Relaxed structures: Sc4RhInGa2

Films of Sc4RhInGa2 with (11-20) faces were cut to different thicknesses. Each has the bulk's composition, and bare surfaces. Indices refer to the conventional cell of the ordered crystal (R-3m). On the cubic axes of the simpler crystal in which Rh and In aren't told apart, (11-20) is of the type {110}. The in-plane lattice was held at the bulk's, and all atoms relaxed.

Sc4RhInGa2 (R-3m), relaxed in PBEsol:
{"group": "R-3m", "cell": {"a": 4.729, "c": 23.034}, "sites": [["Ga", "6c", 0, 0, 0.2486], ["In", "3b", 0, 0, 0.5], ["Rh", "3a", 0, 0, 0], ["Sc", "6c", 0, 0, 0.1172], ["Sc", "6c", 0, 0, 0.37]]}

The (11-20) surface of Sc4RhInGa2 (R-3m), 4.7 Å film, relaxed in r2SCAN:
16
Lattice="8.218 -0.0025 0 -2.7706 7.7902 0 0 0 15.3648" pbc="T T F"
Sc 4.296 3.194 6.278
Sc 1.151 4.594 6.278
In 4.109 -0.001 6.391
Sc 6.926 1.252 6.397
Sc -1.479 6.536 6.397
Ga 1.639 1.866 6.672
Ga 3.808 5.922 6.672
Rh -1.385 3.895 7.154
Rh 0 0 8.211
Ga 5.194 2.026 8.693
Ga 0.254 5.761 8.693
Sc -0.094 2.64 8.967
In 2.724 3.894 8.974
Sc 5.541 5.147 8.967
Sc 2.537 0.699 9.087
Sc 2.911 7.089 9.087

The (11-20) surface of Sc4RhInGa2 (R-3m), 4.7 Å film, relaxed in PBEsol:
16
Lattice="8.149 0 0 -2.7449 7.7181 0 0 0 15.3648" pbc="T T F"
Sc 4.259 3.168 6.271
Sc 1.145 4.55 6.271
In 4.075 0 6.437
Sc 6.871 1.241 6.399
Sc -1.467 6.477 6.399
Ga 1.625 1.839 6.696
Ga 3.779 5.879 6.696
Rh -1.372 3.859 7.148
Rh 0 0 8.216
Ga 5.152 2.02 8.669
Ga 0.252 5.698 8.669
In 2.702 3.859 8.928
Sc -0.095 2.618 8.965
Sc 5.499 5.1 8.965
Sc 2.517 0.691 9.094
Sc 2.887 7.027 9.094

The (11-20) surface of Sc4RhInGa2 (R-3m), 7.1 Å film, relaxed in r2SCAN:
24
Lattice="8.218 -0.0025 0 -2.7706 7.7902 0 0 0 17.7296" pbc="T T F"
In 4.109 -0.001 6.057
Ga 1.563 1.87 6.413
Sc 4.279 3.052 6.355
Sc 1.169 4.735 6.355
Ga 3.884 5.918 6.413
Sc 6.934 1.097 6.546
Sc -1.487 6.69 6.546
Rh -1.385 3.895 6.96
Rh 0 0 8.865
Sc 2.696 0.798 8.865
Ga 5.435 2.111 8.865
Sc -0.033 2.802 8.865
In 2.724 3.894 8.865
Sc 5.481 4.985 8.865
Ga 0.012 5.677 8.865
Sc 2.751 6.99 8.865
Rh -1.385 3.895 10.769
Sc 6.934 1.097 11.183
Sc -1.487 6.69 11.183
Ga 1.563 1.87 11.317
Ga 3.884 5.918 11.317
Sc 4.279 3.052 11.375
Sc 1.169 4.735 11.375
In 4.109 -0.001 11.673

The (11-20) surface of Sc4RhInGa2 (R-3m), 7.1 Å film, relaxed in PBEsol:
24
Lattice="8.149 0 0 -2.7449 7.7181 0 0 0 17.7296" pbc="T T F"
In 4.075 0 6.127
Ga 1.569 1.843 6.433
Sc 4.251 3.041 6.372
Sc 1.154 4.677 6.372
Ga 3.835 5.875 6.433
Sc 6.887 1.097 6.565
Sc -1.483 6.621 6.565
Rh -1.372 3.859 6.982
Rh 0 0 8.865
Sc 2.675 0.784 8.865
Ga 5.391 2.105 8.865
Sc -0.015 2.761 8.865
In 2.702 3.859 8.865
Sc 5.419 4.957 8.865
Ga 0.013 5.613 8.865
Sc 2.729 6.935 8.865
Rh -1.372 3.859 10.748
Sc 6.887 1.097 11.165
Sc -1.483 6.621 11.165
Ga 1.569 1.843 11.296
Ga 3.835 5.875 11.296
Sc 4.251 3.041 11.357
Sc 1.154 4.677 11.357
In 4.075 0 11.602

The (11-20) surface of Sc4RhInGa2 (R-3m), 9.5 Å film, relaxed in r2SCAN:
32
Lattice="8.218 -0.0025 0 -2.7706 7.7902 0 0 0 20.0943" pbc="T T F"
Sc 4.342 3.125 6.178
Sc 1.105 4.662 6.178
In 4.109 -0.001 6.278
Sc 6.952 1.193 6.361
Sc -1.504 6.595 6.361
Ga 1.564 1.874 6.542
Ga 3.883 5.914 6.542
Rh -1.385 3.895 6.936
Rh 0 0 8.286
Ga 5.387 2.028 8.626
In 2.724 3.894 8.599
Ga 0.06 5.759 8.626
Sc -0.088 2.798 8.904
Sc 5.536 4.989 8.904
Sc 2.585 0.832 8.971
Sc 2.863 6.956 8.971
Sc 4.248 3.061 11.123
Sc 1.2 4.727 11.123
Sc 6.921 1.094 11.19
Sc -1.474 6.693 11.19
In 4.109 -0.001 11.495
Ga 1.445 1.864 11.468
Ga 4.002 5.924 11.468
Rh -1.385 3.895 11.809
Rh 0 0 13.159
Ga 5.269 2.019 13.553
Ga 0.179 5.769 13.553
Sc -0.119 2.7 13.733
Sc 5.567 5.088 13.733
In 2.724 3.894 13.816
Sc 2.49 0.767 13.916
Sc 2.957 7.02 13.916

The (11-20) surface of Sc4RhInGa2 (R-3m), 9.5 Å film, relaxed in PBEsol:
32
Lattice="8.149 0 0 -2.7449 7.7181 0 0 0 20.0943" pbc="T T F"
Sc 4.302 3.106 6.208
Sc 1.102 4.612 6.208
In 4.075 0 6.364
Sc 6.901 1.173 6.393
Sc -1.497 6.545 6.393
Ga 1.552 1.843 6.579
Ga 3.852 5.875 6.579
Rh -1.372 3.859 6.96
Rh 0 0 8.341
Ga 5.341 2.004 8.626
In 2.702 3.859 8.609
Ga 0.063 5.714 8.626
Sc -0.084 2.774 8.921
Sc 5.488 4.944 8.921
Sc 2.564 0.83 8.999
Sc 2.84 6.888 8.999
Sc 4.212 3.029 11.095
Sc 1.192 4.689 11.095
Sc 6.861 1.085 11.174
Sc -1.457 6.633 11.174
In 4.075 0 11.485
Ga 1.435 1.855 11.468
Ga 3.969 5.864 11.468
Rh -1.372 3.859 11.753
Rh 0 0 13.134
Ga 5.224 2.016 13.515
Ga 0.18 5.702 13.515
Sc -0.125 2.686 13.701
In 2.702 3.859 13.73
Sc 5.529 5.032 13.701
Sc 2.474 0.753 13.886
Sc 2.93 6.965 13.886

The (11-20) surface of Sc4RhInGa2 (R-3m), 11.8 Å film, relaxed in r2SCAN:
40
Lattice="8.218 -0.0025 0 -2.7706 7.7902 0 0 0 22.4591" pbc="T T F"
In 4.109 -0.001 5.968
Sc 4.263 3.051 6.326
Sc 1.184 4.736 6.326
Sc 6.901 1.189 6.382
Sc -1.454 6.598 6.382
Ga 1.498 1.885 6.455
Ga 3.949 5.903 6.455
Rh -1.385 3.895 6.979
Rh 0 0 8.291
Ga 5.437 2.05 8.747
Ga 0.01 5.738 8.747
Sc 2.615 0.814 8.771
In 2.724 3.894 8.777
Sc 2.832 6.974 8.771
Sc -0.078 2.8 8.912
Sc 5.526 4.988 8.912
In 4.109 -0.001 11.23
Sc 6.957 0.997 11.23
Ga 1.505 1.936 11.23
Sc 4.267 2.978 11.23
Rh -1.385 3.895 11.23
Sc 1.181 4.809 11.23
Ga 3.943 5.851 11.23
Sc -1.509 6.791 11.23
Sc -0.078 2.8 13.547
Sc 5.526 4.988 13.547
Sc 2.615 0.814 13.688
Ga 5.437 2.05 13.712
In 2.724 3.894 13.682
Ga 0.01 5.738 13.712
Sc 2.832 6.974 13.688
Rh 0 0 14.169
Rh -1.385 3.895 15.48
Ga 1.498 1.885 16.004
Ga 3.949 5.903 16.004
Sc 6.901 1.189 16.077
Sc 4.263 3.051 16.133
Sc 1.184 4.736 16.133
Sc -1.454 6.598 16.077
In 4.109 -0.001 16.491

The (11-20) surface of Sc4RhInGa2 (R-3m), 11.8 Å film, relaxed in PBEsol:
40
Lattice="8.149 0 0 -2.7449 7.7181 0 0 0 22.4591" pbc="T T F"
In 4.075 0 6.079
Sc 6.858 1.172 6.437
Sc 4.235 3.039 6.364
Sc 1.169 4.679 6.364
Sc -1.454 6.546 6.437
Ga 1.497 1.855 6.492
Ga 3.907 5.864 6.492
Rh -1.372 3.859 7.008
Rh 0 0 8.39
Sc 2.597 0.81 8.806
Ga 5.39 2.033 8.768
In 2.702 3.859 8.798
Ga 0.014 5.685 8.768
Sc 2.808 6.909 8.806
Sc -0.073 2.777 8.939
Sc 5.477 4.941 8.939
In 4.075 0 11.23
Sc 6.899 0.99 11.23
Ga 1.495 1.921 11.23
Sc 4.23 2.95 11.23
Rh -1.372 3.859 11.23
Sc 1.175 4.768 11.23
Ga 3.909 5.797 11.23
Sc -1.494 6.728 11.23
Sc -0.073 2.777 13.52
Sc 5.477 4.941 13.52
Sc 2.597 0.81 13.653
Ga 5.39 2.033 13.691
In 2.702 3.859 13.661
Ga 0.014 5.685 13.691
Sc 2.808 6.909 13.653
Rh 0 0 14.069
Rh -1.372 3.859 15.451
Sc 6.858 1.172 16.022
Ga 1.497 1.855 15.967
Ga 3.907 5.864 15.967
Sc -1.454 6.546 16.022
Sc 4.235 3.039 16.095
Sc 1.169 4.679 16.095
In 4.075 0 16.38
